Crystal record: AgCuPdAl (F-43m)

AgCuPdAl was modelled from AgCuNiSn (F-43m; itself made from Ni2CuSn by substitution) by replacing Ni by Au, then replacing Au by Pd, then replacing Sn by Al.

How was it computed?
VASP relaxed the cell in PBEsol, with PBE PAW potentials (Al, Cu, Pd, Ag), a 500 eV cutoff, Gaussian smearing of 0.1 eV. A copy was also relaxed with the machine-learned potential PET-MAD-S 1.6.

Computing times, on virtual CPUs of a shared Intel Xeon server
Method | k-points | One run
PBEsol (VASP) | 10×10×10 | 26 s on 1 CPU
PET-MAD-S 1.6 | n/a | under 1 s on 1 CPU
One run is the wall time to compute the 4-atom cell from scratch, at fixed geometry with those k-points, plus any analysis of its bands, orbitals and charges, which differs between methods.

The Fermi velocity is from interpolated bands, which at times puts it 10 to 20% too low. The density of states is a broadened average over interpolated bands, and can be 20% or more from the value at the Fermi level itself.

What does the calculation predict?
Property | Method and value
Formation energy (eV/atom) | PBEsol gives −0.345, PET-MAD-S 1.6 gives −0.306
Volume per atom (Å³) | PBEsol gives 14.06, PET-MAD-S 1.6 gives 14.27
Bulk modulus (GPa) | PBEsol gives 154, PET-MAD-S 1.6 gives 132
Density of states at E_F (states/eV per atom) | PBEsol gives 0.32
Shear modulus (GPa) | PBEsol gives 32, PET-MAD-S 1.6 gives 28
Highest phonon at Γ (cm⁻¹) | PBEsol gives 258, PET-MAD-S 1.6 gives 250
Mean Fermi velocity (10⁵ m/s) | PBEsol gives 10.8

It has no band gap in PBEsol.

What is known of its stability?
At 0 K, PBEsol finds no imaginary vibration at the zone centre.

Where are the atoms?
data_AgCuPdAl
_symmetry_space_group_name_H-M 'F-43m'
_symmetry_Int_Tables_number 216
_cell_length_a 6.082
_cell_length_b 6.082
_cell_length_c 6.082
_cell_angle_alpha 90
_cell_angle_beta 90
_cell_angle_gamma 90
loop_
_atom_site_label
_atom_site_fract_x
_atom_site_fract_y
_atom_site_fract_z
Pd1 0.25 0.25 0.25
Cu1 0 0 0
Ag1 0.25 0.25 0.75
Al1 0 0 0.5